Zr2S3Te (Pmn21)

Zr2S3Te was built from Mo2S3Te (Pmn21; itself made from MoS2 by substitution) by replacing Mo by Zr.

Method
VASP relaxed the cell in rev-vdW-DF2, with PBE PAW potentials (S, Zr_sv, Te), a 450 eV cutoff, Gaussian smearing of 0.1 eV. That geometry also served for r2SCAN+rVV10 (VASP).

Computing times, on virtual CPUs of a shared server
Method | k-points | One run
rev-vdW-DF2 (VASP) | 10×3×6 | 2.5 min on 12 CPUs
r2SCAN+rVV10 (VASP) | 10×3×6 | 7.9 min on 6 CPUs
One run is the wall time to compute the 12-atom cell from scratch, at fixed geometry with those k-points, plus any analysis of its bands, orbitals and charges, which differs between methods.

The density of states is a broadened average over interpolated bands, and can be 20% or more from the value at the Fermi level itself. The formation energy's elemental references include the S8 molecule.

Structure
The crystal is orthorhombic (Pmn21). Its primitive cell in POSCAR format:
Zr2S3Te
1.0
-3.5997 0 0
0 13.0423 0
0 0 -6.2811
S Zr Te
6 4 2
Direct
0.5 0.3763 0.3308
0 0.1139 0.1724
0.5 0.615 0.3171
0 0.385 0.8171
0 0.6237 0.8308
0.5 0.8861 0.6724
0.5 0.0061 0.3439
0 0.4868 0.1571
0 0.9939 0.8439
0.5 0.5132 0.6571
0 0.844 0.1785
0.5 0.156 0.6785

Properties
Property | rev-vdW-DF2 | r2SCAN+rVV10
Formation energy (eV/atom) | −1.335 | n/a
Volume per atom (Å³) | 24.57 | n/a
Density of states within 0.4 eV of E_F (states/eV per atom) | 0.37 | 0.26

It has no band gap in rev-vdW-DF2, and the states at the Fermi level are mainly Zr d and Te p.